Relaxed structures: Hf2TiCu4Si4

One point defect at a time was put into Hf2TiCu4Si4: Cu-on-Si antisite (next to 2 Cu, 4 Hf, 1 Si and 2 Ti); Cu-on-Si antisite (next to 6 Cu, 2 Hf and 1 Ti); Cu vacancy. The perfect cell has 33 atoms. Its lattice was held, and the atoms relaxed.

Hf2TiCu4Si4 (C2/m), relaxed in r2SCAN:
{"group": "C2/m", "cell": {"a": 7.369, "b": 12.853, "c": 3.892, "beta": 121.89}, "sites": [["Cu", "8j", 0.1947, 0.1715, 0.1948], ["Hf", "4g", 0, 0.3764, 0], ["Si", "4h", 0, 0.2117, 0.5], ["Si", "4i", 0.1976, 0.5, 0.698], ["Ti", "2c", 0, 0, 0.5]]}

Hf2TiCu4Si4 (C2/m), relaxed in PBEsol:
{"group": "C2/m", "cell": {"a": 7.332, "b": 12.802, "c": 3.879, "beta": 121.94}, "sites": [["Cu", "8j", 0.1947, 0.1714, 0.1949], ["Hf", "4g", 0, 0.3767, 0], ["Si", "4h", 0, 0.2116, 0.5], ["Si", "4i", 0.1986, 0.5, 0.699], ["Ti", "2c", 0, 0, 0.5]]}

A neutral Cu-on-Si antisite (next to 2 Cu, 4 Hf, 1 Si and 2 Ti) in Hf2TiCu4Si4 (C2/m), 33-atom cell, relaxed in r2SCAN:
33
Lattice="-3.8923 -6.2568 0 1.9462 3.1284 -6.4263 7.7846 -6.2568 0" pbc="T T T"
Hf 3.899 -6.271 -4.833
Hf -0.005 -0.047 -4.843
Hf 3.89 0.01 -4.836
Cu 1.945 -4.353 -4.214
Cu -1.966 -4.349 -4.22
Cu 5.861 -4.336 -4.23
Cu 1.962 -1.914 -4.217
Cu 5.825 -1.904 -4.226
Cu 5.838 -8.16 -4.142
Si 3.895 -9.35 -3.702
Si -0.007 -3.12 -3.713
Si 3.897 -3.144 -3.703
Si 1.951 -6.273 -2.723
Si 5.842 -6.222 -2.724
Si 1.939 0.008 -2.714
Cu 7.785 -5.031 -2.285
Cu -0.002 -7.481 -2.212
Cu 3.915 -7.465 -2.196
Cu 0.016 -5.043 -2.209
Cu 3.879 -5.032 -2.2
Cu -0.02 -1.221 -2.206
Hf 1.953 -9.4 -1.594
Hf -1.951 -3.175 -1.583
Hf 1.943 -3.119 -1.591
Cu 3.874 -10.583 0
Si 3.905 -8.206 0
Si -0.004 -8.142 0
Ti 1.968 -6.299 0
Ti -1.953 -6.212 0
Ti 5.823 -6.233 0
Si 0.02 -4.373 0
Si 3.89 -4.354 0
Si -0.015 -1.883 0

A neutral Cu-on-Si antisite (next to 2 Cu, 4 Hf, 1 Si and 2 Ti) in Hf2TiCu4Si4 (C2/m), 33-atom cell, relaxed in PBEsol:
33
Lattice="-3.8794 -6.2216 0 1.9397 3.1108 -6.4008 7.7587 -6.2216 0" pbc="T T T"
Hf 3.887 -6.237 -4.818
Hf -0.005 -0.041 -4.829
Hf 3.877 0.009 -4.821
Cu -1.96 -4.325 -4.202
Cu 1.939 -4.329 -4.198
Cu 5.841 -4.311 -4.216
Cu 1.953 -1.904 -4.201
Cu 5.805 -1.892 -4.209
Cu 5.821 -8.113 -4.131
Si 3.882 -9.297 -3.686
Si -0.007 -3.107 -3.697
Si 3.884 -3.125 -3.689
Si 1.944 -6.236 -2.712
Si 5.822 -6.186 -2.714
Si 1.933 0.004 -2.704
Cu 7.761 -5.002 -2.27
Cu -0.001 -7.44 -2.203
Cu 3.902 -7.421 -2.185
Cu 0.013 -5.015 -2.2
Cu 3.866 -5.003 -2.192
Cu -0.02 -1.215 -2.199
Hf 1.947 -9.348 -1.583
Hf -1.945 -3.152 -1.572
Hf 1.937 -3.102 -1.58
Cu 3.863 -10.529 0
Si 3.89 -8.155 0
Si -0.002 -8.089 0
Ti 1.964 -6.254 0
Ti -1.948 -6.187 0
Ti 5.802 -6.206 0
Si 0.017 -4.356 0
Si 3.878 -4.335 0
Si -0.014 -1.866 0

A neutral Cu-on-Si antisite (next to 6 Cu, 2 Hf and 1 Ti) in Hf2TiCu4Si4 (C2/m), 33-atom cell, relaxed in r2SCAN:
33
Lattice="-3.8923 -6.2568 0 1.9462 3.1284 -6.4263 7.7846 -6.2568 0" pbc="T T T"
Si 5.853 -7.485 -6.41
Si 1.95 -5.041 -6.42
Si 5.824 -5.029 -6.41
Si 1.942 -1.216 -6.42
Hf 3.887 -6.341 -4.821
Hf 7.79 -6.172 -4.821
Hf 3.892 0 -4.834
Cu 5.899 -8.147 -4.209
Cu 1.968 -4.362 -4.214
Cu 5.778 -4.367 -4.209
Cu -1.907 -4.339 -4.248
Cu 1.924 -1.895 -4.214
Cu 5.8 -1.917 -4.248
Cu 3.892 -9.385 -3.692
Si 0.01 -3.153 -3.701
Si 3.882 -3.103 -3.701
Si 1.952 -6.314 -2.726
Si 5.838 -6.257 -2.714
Si 1.941 0.058 -2.726
Cu -0.033 -7.47 -2.194
Cu 3.905 -7.463 -2.163
Cu 7.772 -5.05 -2.163
Cu 0.033 -5.044 -2.194
Cu 3.874 -5.027 -2.24
Cu 0.019 -1.229 -2.24
Hf 1.945 -9.39 -1.611
Hf 5.84 -9.38 -1.611
Hf 1.946 -3.128 -1.595
Ti 1.929 -6.269 -0.011
Ti 5.838 -6.257 -0.02
Ti -1.929 -6.245 -0.011
Si 3.884 -4.386 -0.015
Si 0.009 -1.871 -0.015

A neutral Cu-on-Si antisite (next to 6 Cu, 2 Hf and 1 Ti) in Hf2TiCu4Si4 (C2/m), 33-atom cell, relaxed in PBEsol:
33
Lattice="-3.8794 -6.2216 0 1.9397 3.1108 -6.4008 7.7587 -6.2216 0" pbc="T T T"
Si 5.834 -7.45 -6.383
Si 1.945 -5.008 -6.394
Si 5.804 -4.993 -6.383
Si 1.934 -1.214 -6.394
Hf 3.875 -6.305 -4.806
Hf 7.763 -6.138 -4.806
Hf 3.879 0 -4.82
Cu 5.879 -8.101 -4.19
Cu -1.904 -4.316 -4.232
Cu 1.964 -4.337 -4.198
Cu 5.759 -4.342 -4.19
Cu 1.915 -1.884 -4.198
Cu 5.783 -1.906 -4.232
Cu 3.879 -9.332 -3.671
Si 0.01 -3.141 -3.688
Si 3.869 -3.081 -3.688
Si 1.945 -6.277 -2.716
Si 5.819 -6.222 -2.703
Si 1.934 0.055 -2.716
Cu -0.031 -7.427 -2.184
Cu 3.892 -7.419 -2.152
Cu 0.031 -5.016 -2.184
Cu 3.861 -4.996 -2.235
Cu 7.746 -5.024 -2.152
Cu 0.018 -1.226 -2.235
Hf 1.94 -9.338 -1.602
Hf 5.818 -9.327 -1.602
Hf 1.94 -3.111 -1.584
Ti -1.92 -6.21 -0.01
Ti 1.92 -6.233 -0.01
Ti 5.819 -6.222 -0.016
Si 3.871 -4.367 -0.017
Si 0.008 -1.854 -0.017

A neutral Cu vacancy in Hf2TiCu4Si4 (C2/m), 33-atom cell, relaxed in r2SCAN:
32
Lattice="-3.8923 -6.2568 0 1.9462 3.1284 -6.4263 7.7846 -6.2568 0" pbc="T T T"
Si 5.835 -7.588 -6.358
Si 5.843 -5.094 -6.395
Si 1.968 -5.025 -6.4
Ti 3.922 -3.161 -6.422
Ti 7.74 -3.137 -6.41
Si 1.92 1.236 -6.405
Hf 3.933 -6.359 -4.808
Hf -0.033 -0.122 -4.822
Hf 3.88 0.011 -4.838
Cu 1.917 -4.355 -4.186
Cu 5.903 -4.353 -4.201
Cu -1.975 -4.272 -4.24
Cu 1.98 -1.925 -4.248
Cu 5.808 -1.92 -4.233
Si -0.076 -3.019 -3.762
Si 3.96 -9.258 -3.732
Si 3.9 -3.16 -3.697
Si 1.946 -6.273 -2.721
Si 5.84 -6.288 -2.724
Si 1.945 0.024 -2.746
Cu 0.019 -5.006 -2.257
Cu -0.004 -7.464 -2.188
Cu 3.88 -5.033 -2.205
Cu 7.78 -4.998 -2.227
Cu 0.001 -1.194 -2.182
Cu 3.897 -7.458 -2.15
Hf 1.95 -9.398 -1.594
Hf 5.84 -9.349 -1.637
Hf 1.943 -3.084 -1.597
Ti -1.932 -6.256 -0.021
Si 0.016 -4.362 -0.036
Si 3.87 -4.358 -0.006

A neutral Cu vacancy in Hf2TiCu4Si4 (C2/m), 33-atom cell, relaxed in PBEsol:
32
Lattice="-3.8794 -6.2216 0 1.9397 3.1108 -6.4008 7.7587 -6.2216 0" pbc="T T T"
Si 5.822 -5.066 -6.362
Si 1.961 -4.989 -6.378
Ti 3.911 -3.139 -6.397
Ti 7.711 -3.129 -6.392
Si 1.915 1.228 -6.382
Si 5.812 -7.572 -6.305
Hf 3.914 -6.311 -4.789
Hf -0.027 -0.114 -4.805
Hf 3.867 0.01 -4.827
Cu 1.896 -4.323 -4.174
Cu 5.892 -4.328 -4.177
Cu -1.965 -4.24 -4.234
Cu 1.976 -1.91 -4.226
Cu 5.789 -1.908 -4.213
Si -0.091 -2.976 -3.758
Si 3.959 -9.191 -3.722
Si 3.888 -3.148 -3.684
Si 5.823 -6.277 -2.726
Si 1.94 -6.231 -2.709
Si 1.936 0.038 -2.738
Cu 0.017 -4.968 -2.262
Cu -0.008 -7.419 -2.183
Cu 3.882 -5.009 -2.195
Cu 7.742 -4.967 -2.208
Cu 0.01 -1.185 -2.167
Cu 3.88 -7.417 -2.131
Hf 1.945 -9.344 -1.579
Hf 5.818 -9.306 -1.622
Hf 1.938 -3.079 -1.589
Ti -1.924 -6.231 -0.028
Si 0.015 -4.353 -0.038
Si 3.862 -4.341 -0.005
